Relaxed structures: Cu

In pure Cu, every Cu atom was replaced by Ni, Sn or Au. Each began in the structure of Cu, and the atoms and the lattice relaxed within its symmetry.

Cu (I4/mmm), unstable to distortion according to a learned potential, relaxed in PBEsol (GPAW):
{"group": "I4/mmm", "cell": {"a": 2.92, "c": 2.696}, "sites": [["Cu", "2a", 0, 0, 0]]}

Ni (I4/mmm), spin-polarized, unstable to distortion according to a learned potential, relaxed in PBEsol (GPAW):
{"group": "I4/mmm", "cell": {"a": 2.901, "c": 2.501}, "sites": [["Ni", "2a", 0, 0, 0]]}

Au (I4/mmm), relaxed in PBEsol (GPAW):
{"group": "I4/mmm", "cell": {"a": 3.43, "c": 2.952}, "sites": [["Au", "2a", 0, 0, 0]]}
